Relaxed structures: Nb3W3C5

In Nb3W3C5, a fraction x of the Nb atoms was replaced by Ta. Every composition used one cell of 11 atoms with 3 of these sites, and the atoms and the lattice relaxed.

Nb3W3C5 (Cm), relaxed in r2SCAN (VASP):
{"group": "Cm", "cell": {"a": 5.415, "b": 9.404, "c": 5.366, "beta": 110.02}, "sites": [["C", "2a", 0.0067, 0.5, 0.5066], ["C", "4b", 0.0004, 0.1634, 0.5096], ["C", "4b", 0.4973, 0.1653, 0.9952], ["Nb", "2a", 0.2368, 0.5, 0.2618], ["Nb", "4b", 0.2571, 0.1743, 0.2548], ["W", "2a", 0.2661, 0, 0.7317], ["W", "4b", 0.2404, 0.325, 0.7403]]}

Nb3W3C5 (Cm), relaxed in optB88-vdW (SIESTA):
{"group": "Cm", "cell": {"a": 5.438, "b": 9.436, "c": 5.394, "beta": 109.94}, "sites": [["C", "2a", 0.0058, 0.5, 0.5067], ["C", "4b", 0.0008, 0.1639, 0.5093], ["C", "4b", 0.4973, 0.1654, 0.9949], ["Nb", "2a", 0.2367, 0.5, 0.2592], ["Nb", "4b", 0.2567, 0.1739, 0.2543], ["W", "2a", 0.2637, 0, 0.7332], ["W", "4b", 0.2421, 0.3263, 0.742]]}

TaNb2W3C5 (Cm), relaxed in r2SCAN (VASP):
{"group": "Cm", "cell": {"a": 5.419, "b": 9.405, "c": 5.368, "beta": 110.25}, "sites": [["C", "2a", 0.0092, 0.5, 0.5054], ["C", "4b", 0.4977, 0.1644, 0.9968], ["C", "4b", 0.4985, 0.3374, 0.5095], ["Nb", "4b", 0.2556, 0.1738, 0.2547], ["Ta", "2a", 0.2374, 0.5, 0.262], ["W", "2a", 0.2689, 0, 0.7305], ["W", "4b", 0.2405, 0.3237, 0.7401]]}

TaNb2W3C5 (Cm), relaxed in optB88-vdW (SIESTA):
{"group": "Cm", "cell": {"a": 5.441, "b": 9.444, "c": 5.394, "beta": 110.2}, "sites": [["C", "2a", 0.0087, 0.5, 0.5053], ["C", "4b", 0.4981, 0.1642, 0.9969], ["C", "4b", 0.4986, 0.3371, 0.5088], ["Nb", "4b", 0.2549, 0.1734, 0.2539], ["Ta", "2a", 0.2371, 0.5, 0.2603], ["W", "2a", 0.2668, 0, 0.7317], ["W", "4b", 0.2421, 0.3246, 0.7417]]}

Ta2NbW3C5 (P1), relaxed in r2SCAN (VASP):
11
Lattice="2.7029 -4.6899 -0.0015 2.7041 4.6906 -0.0132 -1.83 -0.0065 5.0371" pbc="T T T"
C 2.706 -1.548 -0.001
C 2.717 1.548 0.006
W 0.93 -1.624 1.297
W 3.489 -0.033 1.333
W 0.902 1.622 1.291
C 1.795 -3.16 2.476
C 1.759 0.017 2.492
C 1.82 3.14 2.468
Nb 2.661 -1.618 3.747
Ta 0.061 0.003 3.733
Ta 2.663 1.629 3.746

Ta2NbW3C5 (P1), relaxed in optB88-vdW (SIESTA):
11
Lattice="2.7105 -4.7031 -0.0001 2.7118 4.7039 -0.0113 -1.832 -0.0063 5.0648" pbc="T T T"
C 2.709 -1.554 0.002
C 2.726 1.551 0.008
W 0.921 -1.611 1.293
W 3.52 -0.032 1.325
W 0.901 1.609 1.287
C 1.799 -3.16 2.495
C 1.773 0.015 2.51
C 1.821 3.142 2.49
Nb 2.677 -1.614 3.781
Ta 0.056 0.004 3.765
Ta 2.676 1.628 3.774

Ta3W3C5 (Cm), relaxed in r2SCAN (VASP):
{"group": "Cm", "cell": {"a": 5.354, "b": 9.249, "c": 5.378, "beta": 109.68}, "sites": [["C", "2a", 0.4984, 0, 0.4935], ["C", "4b", 0.0019, 0.3345, 0.0065], ["C", "4b", 0.4986, 0.3301, 0.4958], ["Ta", "2a", 0.2504, 0, 0.7616], ["Ta", "4b", 0.2551, 0.3353, 0.7573], ["W", "2a", 0.2641, 0.5, 0.2347], ["W", "4b", 0.238, 0.1602, 0.2456]]}

Ta3W3C5 (Cm), relaxed in optB88-vdW (SIESTA):
{"group": "Cm", "cell": {"a": 5.377, "b": 9.295, "c": 5.4, "beta": 109.66}, "sites": [["C", "2a", 0.4993, 0, 0.4945], ["C", "4b", 0.0016, 0.3345, 0.0057], ["C", "4b", 0.4986, 0.3302, 0.4965], ["Ta", "2a", 0.251, 0, 0.7604], ["Ta", "4b", 0.2544, 0.3348, 0.7569], ["W", "2a", 0.2629, 0.5, 0.2359], ["W", "4b", 0.2387, 0.1605, 0.2455]]}
